Relaxed structures: SnGe5Si2

One point defect at a time was put into SnGe5Si2: Ge-on-Si antisite (site 1 of 2); Sn vacancy. The perfect cell has 32 atoms. Its lattice was held, and the atoms relaxed.

SnGe5Si2 (P3m1), relaxed in SCAN (VASP):
{"group": "P3m1", "cell": {"a": 4.034, "c": 13.329}, "sites": [["Ge", "1a", 0, 0, 0.0844], ["Ge", "1a", 0, 0, 0.6066], ["Ge", "1b", "1/3", "2/3", 0.6685], ["Ge", "1c", "2/3", "1/3", 0.1459], ["Ge", "1c", "2/3", "1/3", 0.3303], ["Si", "1a", 0, 0, 0.9041], ["Si", "1b", "1/3", "2/3", 0.8513], ["Sn", "1a", 0, 0, 0.4089]]}

A neutral Ge-on-Si antisite (site 1 of 2) in SnGe5Si2 (P3m1), 32-atom cell, relaxed in PBEsol (VASP):
{"group": "P3m1", "cell": {"a": 8.053, "c": 13.299}, "sites": [["Ge", "1a", 0, 0, 0.0869], ["Ge", "1a", 0, 0, 0.6078], ["Ge", "1a", 0, 0, 0.9031], ["Ge", "1b", "1/3", "2/3", 0.1456], ["Ge", "1b", "1/3", "2/3", 0.3299], ["Ge", "1c", "2/3", "1/3", 0.6685], ["Ge", "3d", 0.0001, 0.5, 0.0843], ["Ge", "3d", 0.1673, 0.3346, 0.6681], ["Ge", "3d", 0.3334, 0.1667, 0.3302], ["Ge", "3d", 0.3339, 0.1669, 0.1461], ["Ge", "3d", 0.5001, 0.0002, 0.6066], ["Si", "1c", "2/3", "1/3", 0.8511], ["Si", "3d", 0.0004, 0.5002, 0.9038], ["Si", "3d", 0.1691, 0.3382, 0.8502], ["Sn", "1a", 0, 0, 0.4101], ["Sn", "3d", 0.5, 0, 0.4096]]}

A neutral Sn vacancy in SnGe5Si2 (P3m1), 32-atom cell, relaxed in PBEsol (VASP):
{"group": "P3m1", "cell": {"a": 8.053, "c": 13.299}, "sites": [["Ge", "1a", 0, 0, 0.081], ["Ge", "1a", 0, 0, 0.5766], ["Ge", "1b", "1/3", "2/3", 0.1491], ["Ge", "1b", "1/3", "2/3", 0.3337], ["Ge", "1c", "2/3", "1/3", 0.6677], ["Ge", "3d", 0.0024, 0.5012, 0.6047], ["Ge", "3d", 0.1605, 0.3211, 0.6625], ["Ge", "3d", 0.2446, 0.1223, 0.3412], ["Ge", "3d", 0.3268, 0.1634, 0.1542], ["Ge", "3d", 0.5014, 0.0027, 0.089], ["Si", "1a", 0, 0, 0.9009], ["Si", "1c", "2/3", "1/3", 0.8513], ["Si", "3d", 0.0001, 0.5, 0.9051], ["Si", "3d", 0.1662, 0.3325, 0.8486], ["Sn", "3d", 0.5116, 0.0231, 0.4048]]}

A neutral Sn vacancy in SnGe5Si2 (P3m1), 32-atom cell, relaxed in SCAN (VASP):
{"group": "P3m1", "cell": {"a": 8.067, "c": 13.329}, "sites": [["Ge", "1a", 0, 0, 0.0807], ["Ge", "1a", 0, 0, 0.5852], ["Ge", "1b", "1/3", "2/3", 0.149], ["Ge", "1b", "1/3", "2/3", 0.3336], ["Ge", "1c", "2/3", "1/3", 0.6684], ["Ge", "3d", 0.0012, 0.5006, 0.6046], ["Ge", "3d", 0.1625, 0.3251, 0.663], ["Ge", "3d", 0.2483, 0.1242, 0.3396], ["Ge", "3d", 0.3274, 0.1637, 0.1528], ["Ge", "3d", 0.501, 0.0019, 0.0884], ["Si", "1a", 0, 0, 0.9007], ["Si", "1c", "2/3", "1/3", 0.8521], ["Si", "3d", 0.0002, 0.5001, 0.9047], ["Si", "3d", 0.1662, 0.3324, 0.8489], ["Sn", "3d", 0.5103, 0.0206, 0.4049]]}
